Relaxed structures: Pd2Si5GeP4

A uniaxial stress strained Pd2Si5GeP4 along [010]. Positive strain is tensile. Indices refer to the conventional cell of the ordered crystal (P1). The atoms and the rest of the lattice relaxed, so that the only stress is the imposed one.

Pd2Si5GeP4 (P1), relaxed in HSE06:
12
Lattice="-1.5155 0.003 4.6214 5.5442 -0.0014 0.0011 -0.2244 8.0704 -0.5676" pbc="T T T"
Pd 1.221 3.564 0.41
Ge 3.567 6.776 0.463
P 1.466 7.46 1.087
Si -0.374 2.008 1.329
P 3.006 2.636 1.832
Si 0.769 5.446 1.924
P 4.281 6.111 2.589
Si 2.318 0.925 3.226
Si 3.565 4.128 3.466
Si 0.085 1.611 3.619
P 1.487 4.835 3.98
Pd -1.484 0.04 4.608

Pd2Si5GeP4 (P1), -1.5% uniaxial strain along [010], relaxed in HSE06:
12
Lattice="-1.4974 -0.0085 4.6467 5.4606 -0.0058 -0.0044 -0.227 8.0977 -0.5926" pbc="T T T"
Pd 1.205 3.574 0.402
Ge 3.513 6.79 0.445
P 1.428 7.478 1.078
Si -0.363 2.008 1.336
P 2.951 2.636 1.833
Si 0.756 5.455 1.918
P 4.197 6.12 2.579
Si 2.286 0.917 3.233
Si 3.51 4.131 3.462
Si 0.072 1.61 3.631
P 1.448 4.843 3.983
Pd -1.463 0.028 4.634

Pd2Si5GeP4 (P1), -1.5% uniaxial strain along [010], relaxed in PBEsol:
12
Lattice="-1.4972 -0.0101 4.6348 5.4574 -0.0037 -0.0052 -0.2237 8.0871 -0.5929" pbc="T T T"
Pd 1.21 3.574 0.406
Ge 3.513 6.787 0.435
P 1.42 7.474 1.067
Si -0.359 2.002 1.33
P 2.948 2.634 1.817
Si 0.756 5.443 1.906
P 4.191 6.124 2.578
Si 2.29 0.918 3.229
Si 3.511 4.123 3.457
Si 0.075 1.606 3.628
P 1.441 4.828 3.978
Pd -1.454 0.016 4.617

Pd2Si5GeP4 (P1), -1.5% uniaxial strain along [010], relaxed in r2SCAN:
12
Lattice="-1.5081 -0.0073 4.6661 5.4904 -0.0125 -0.0075 -0.2379 8.1236 -0.596" pbc="T T T"
Pd 1.201 3.582 0.402
Ge 3.523 6.805 0.446
P 1.432 7.49 1.075
Si -0.373 2.017 1.351
P 2.966 2.643 1.847
Si 0.75 5.469 1.926
P 4.22 6.132 2.58
Si 2.29 0.912 3.238
Si 3.52 4.148 3.475
Si 0.075 1.61 3.645
P 1.453 4.859 3.994
Pd -1.481 0.039 4.654

Pd2Si5GeP4 (P1), -3% uniaxial strain along [010], relaxed in HSE06:
12
Lattice="-1.4797 -0.0214 4.6728 5.3774 -0.0108 -0.0102 -0.2307 8.1269 -0.6203" pbc="T T T"
Pd 1.187 3.585 0.393
Ge 3.458 6.804 0.426
P 1.389 7.496 1.067
Si -0.352 2.007 1.343
P 2.894 2.634 1.834
Si 0.743 5.465 1.91
P 4.113 6.128 2.567
Si 2.253 0.909 3.241
Si 3.455 4.133 3.456
Si 0.059 1.609 3.643
P 1.409 4.852 3.984
Pd -1.441 0.014 4.661

Pd2Si5GeP4 (P1), -3% uniaxial strain along [010], relaxed in PBEsol:
12
Lattice="-1.4793 -0.0238 4.6636 5.3743 -0.0091 -0.0107 -0.228 8.118 -0.6225" pbc="T T T"
Pd 1.19 3.585 0.397
Ge 3.459 6.802 0.415
P 1.381 7.493 1.056
Si -0.348 2.001 1.338
P 2.892 2.632 1.819
Si 0.744 5.454 1.899
P 4.106 6.133 2.566
Si 2.257 0.91 3.237
Si 3.456 4.126 3.452
Si 0.061 1.605 3.641
P 1.402 4.837 3.98
Pd -1.433 0.002 4.646

Pd2Si5GeP4 (P1), -3% uniaxial strain along [010], relaxed in r2SCAN:
12
Lattice="-1.4904 -0.019 4.6909 5.4068 -0.0168 -0.0133 -0.2407 8.1543 -0.621" pbc="T T T"
Pd 1.184 3.594 0.394
Ge 3.469 6.822 0.427
P 1.394 7.51 1.066
Si -0.362 2.018 1.357
P 2.91 2.643 1.848
Si 0.737 5.481 1.919
P 4.136 6.143 2.569
Si 2.256 0.904 3.245
Si 3.465 4.153 3.47
Si 0.061 1.61 3.657
P 1.414 4.869 3.997
Pd -1.46 0.027 4.68

Pd2Si5GeP4 (P1), -4.5% uniaxial strain along [010], relaxed in HSE06:
12
Lattice="-1.4629 -0.0353 4.7012 5.2942 -0.0168 -0.0168 -0.2362 8.1575 -0.6505" pbc="T T T"
Pd 1.167 3.596 0.383
Ge 3.402 6.818 0.404
P 1.349 7.516 1.055
Si -0.341 2.006 1.35
P 2.837 2.631 1.834
Si 0.729 5.476 1.902
P 4.026 6.136 2.553
Si 2.221 0.901 3.249
Si 3.398 4.134 3.451
Si 0.044 1.608 3.657
P 1.368 4.859 3.985
Pd -1.421 0 4.69

Pd2Si5GeP4 (P1), -4.5% uniaxial strain along [010], relaxed in PBEsol:
12
Lattice="-1.4625 -0.039 4.6941 5.2912 -0.0158 -0.0173 -0.2344 8.1501 -0.6553" pbc="T T T"
Pd 1.169 3.597 0.385
Ge 3.403 6.816 0.393
P 1.34 7.513 1.042
Si -0.337 1.998 1.345
P 2.834 2.628 1.82
Si 0.73 5.465 1.891
P 4.019 6.14 2.552
Si 2.224 0.9 3.247
Si 3.399 4.127 3.445
Si 0.046 1.604 3.656
P 1.36 4.845 3.98
Pd -1.413 -0.014 4.677

Pd2Si5GeP4 (P1), -4.5% uniaxial strain along [010], relaxed in r2SCAN:
12
Lattice="-1.4724 -0.0319 4.7176 5.3232 -0.0226 -0.0187 -0.2461 8.1849 -0.6492" pbc="T T T"
Pd 1.165 3.605 0.384
Ge 3.413 6.836 0.407
P 1.354 7.531 1.054
Si -0.352 2.017 1.363
P 2.853 2.642 1.849
Si 0.724 5.492 1.911
P 4.05 6.151 2.557
Si 2.224 0.895 3.253
Si 3.408 4.154 3.466
Si 0.048 1.61 3.67
P 1.374 4.878 3.999
Pd -1.438 0.013 4.708

Pd2Si5GeP4 (P1), -4.5% uniaxial strain along [010], other dimensions held, relaxed in HSE06:
12
Lattice="-1.4469 0.0033 4.6228 5.2943 -0.0023 0.0014 -0.2159 8.0658 -0.5677" pbc="T T T"
Pd 1.177 3.568 0.416
Ge 3.414 6.761 0.461
P 1.374 7.463 1.109
Si -0.336 1.988 1.335
P 2.857 2.634 1.833
Si 0.747 5.437 1.917
P 4.056 6.113 2.59
Si 2.229 0.924 3.224
Si 3.418 4.12 3.449
Si 0.067 1.629 3.621
P 1.4 4.846 3.98
Pd -1.4 0.029 4.609

Pd2Si5GeP4 (P1), -4.5% uniaxial strain along [010], other dimensions held, relaxed in PBEsol:
12
Lattice="-1.4482 0.0012 4.6051 5.2912 0.0005 -0.0011 -0.2113 8.0611 -0.5677" pbc="T T T"
Pd 1.18 3.57 0.419
Ge 3.415 6.764 0.449
P 1.369 7.463 1.101
Si -0.333 1.983 1.325
P 2.855 2.632 1.813
Si 0.748 5.429 1.902
P 4.051 6.12 2.583
Si 2.231 0.927 3.215
Si 3.418 4.117 3.434
Si 0.069 1.627 3.613
P 1.394 4.837 3.969
Pd -1.394 0.017 4.585

Pd2Si5GeP4 (P1), -4.5% uniaxial strain along [010], other dimensions held, relaxed in r2SCAN:
12
Lattice="-1.4585 0.0037 4.6421 5.3232 -0.0079 -0.0028 -0.2251 8.096 -0.5717" pbc="T T T"
Pd 1.176 3.578 0.416
Ge 3.424 6.781 0.459
P 1.379 7.478 1.104
Si -0.346 2.001 1.348
P 2.872 2.643 1.846
Si 0.741 5.454 1.925
P 4.078 6.129 2.589
Si 2.231 0.917 3.226
Si 3.427 4.141 3.462
Si 0.069 1.628 3.635
P 1.404 4.863 3.991
Pd -1.42 0.039 4.629
